Relaxed structures: Ta5Cr3Al2C6

Biaxial strain was applied to Ta5Cr3Al2C6 in the (0001) plane. Positive strain is tensile. The atoms and the rest of the lattice relaxed, so that the only stress is the imposed one.

Ta5Cr3Al2C6 (P3m1), spin-polarized, relaxed in PBE (VASP):
{"group": "P3m1", "cell": {"a": 3.083, "c": 23.29}, "sites": [["Al", "1a", 0, 0, 0.7561], ["Al", "1c", "2/3", "1/3", 0.2463], ["C", "1a", 0, 0, 0.0986], ["C", "1a", 0, 0, 0.3952], ["C", "1b", "1/3", "2/3", 0.0012], ["C", "1b", "1/3", "2/3", 0.493], ["C", "1c", "2/3", "1/3", 0.6056], ["C", "1c", "2/3", "1/3", 0.9038], ["Cr", "1a", 0, 0, 0.954], ["Cr", "1c", "2/3", "1/3", 0.0482], ["Cr", "1c", "2/3", "1/3", 0.4435], ["Ta", "1a", 0, 0, 0.5492], ["Ta", "1b", "1/3", "2/3", 0.1494], ["Ta", "1b", "1/3", "2/3", 0.3435], ["Ta", "1b", "1/3", "2/3", 0.6594], ["Ta", "1b", "1/3", "2/3", 0.8529]]}

Ta5Cr3Al2C6 (P3m1), -1.5% biaxial strain in the (0001) plane, spin-polarized, relaxed in PBE (VASP):
{"group": "P3m1", "cell": {"a": 3.037, "c": 23.6}, "sites": [["Al", "1a", 0, 0, 0.7556], ["Al", "1c", "2/3", "1/3", 0.2468], ["C", "1a", 0, 0, 0.0979], ["C", "1a", 0, 0, 0.3958], ["C", "1b", "1/3", "2/3", 0.0011], ["C", "1b", "1/3", "2/3", 0.493], ["C", "1c", "2/3", "1/3", 0.6054], ["C", "1c", "2/3", "1/3", 0.9043], ["Cr", "1a", 0, 0, 0.9525], ["Cr", "1c", "2/3", "1/3", 0.0497], ["Cr", "1c", "2/3", "1/3", 0.4437], ["Ta", "1a", 0, 0, 0.5493], ["Ta", "1b", "1/3", "2/3", 0.1504], ["Ta", "1b", "1/3", "2/3", 0.3435], ["Ta", "1b", "1/3", "2/3", 0.6591], ["Ta", "1b", "1/3", "2/3", 0.8519]]}

Ta5Cr3Al2C6 (P3m1), +1.5% biaxial strain in the (0001) plane, spin-polarized, relaxed in PBE (VASP):
{"group": "P3m1", "cell": {"a": 3.129, "c": 23.013}, "sites": [["Al", "1a", 0, 0, 0.7563], ["Al", "1c", "2/3", "1/3", 0.2462], ["C", "1a", 0, 0, 0.099], ["C", "1a", 0, 0, 0.3947], ["C", "1b", "1/3", "2/3", 0.0013], ["C", "1b", "1/3", "2/3", 0.4931], ["C", "1c", "2/3", "1/3", 0.6058], ["C", "1c", "2/3", "1/3", 0.9035], ["Cr", "1a", 0, 0, 0.9544], ["Cr", "1c", "2/3", "1/3", 0.0476], ["Cr", "1c", "2/3", "1/3", 0.4433], ["Ta", "1a", 0, 0, 0.549], ["Ta", "1b", "1/3", "2/3", 0.1488], ["Ta", "1b", "1/3", "2/3", 0.3439], ["Ta", "1b", "1/3", "2/3", 0.6595], ["Ta", "1b", "1/3", "2/3", 0.8536]]}

Ta5Cr3Al2C6 (P3m1), +3% biaxial strain in the (0001) plane, spin-polarized, relaxed in PBE (VASP):
{"group": "P3m1", "cell": {"a": 3.175, "c": 22.74}, "sites": [["Al", "1a", 0, 0, 0.7564], ["Al", "1c", "2/3", "1/3", 0.2461], ["C", "1a", 0, 0, 0.0996], ["C", "1a", 0, 0, 0.3942], ["C", "1b", "1/3", "2/3", 0.0014], ["C", "1b", "1/3", "2/3", 0.4932], ["C", "1c", "2/3", "1/3", 0.606], ["C", "1c", "2/3", "1/3", 0.9031], ["Cr", "1a", 0, 0, 0.9549], ["Cr", "1c", "2/3", "1/3", 0.0469], ["Cr", "1c", "2/3", "1/3", 0.4431], ["Ta", "1a", 0, 0, 0.5488], ["Ta", "1b", "1/3", "2/3", 0.1481], ["Ta", "1b", "1/3", "2/3", 0.3443], ["Ta", "1b", "1/3", "2/3", 0.6596], ["Ta", "1b", "1/3", "2/3", 0.8544]]}

Ta5Cr3Al2C6 (P3m1), +3% biaxial strain in the (0001) plane, other dimensions held, spin-polarized, relaxed in PBE (VASP):
{"group": "P3m1", "cell": {"a": 3.175, "c": 23.29}, "sites": [["Al", "1a", 0, 0, 0.756], ["Al", "1c", "2/3", "1/3", 0.2463], ["C", "1a", 0, 0, 0.0995], ["C", "1a", 0, 0, 0.3946], ["C", "1b", "1/3", "2/3", 0.0012], ["C", "1b", "1/3", "2/3", 0.4938], ["C", "1c", "2/3", "1/3", 0.6054], ["C", "1c", "2/3", "1/3", 0.9029], ["Cr", "1a", 0, 0, 0.955], ["Cr", "1c", "2/3", "1/3", 0.0466], ["Cr", "1c", "2/3", "1/3", 0.4441], ["Ta", "1a", 0, 0, 0.5489], ["Ta", "1b", "1/3", "2/3", 0.1473], ["Ta", "1b", "1/3", "2/3", 0.3453], ["Ta", "1b", "1/3", "2/3", 0.6583], ["Ta", "1b", "1/3", "2/3", 0.8548]]}
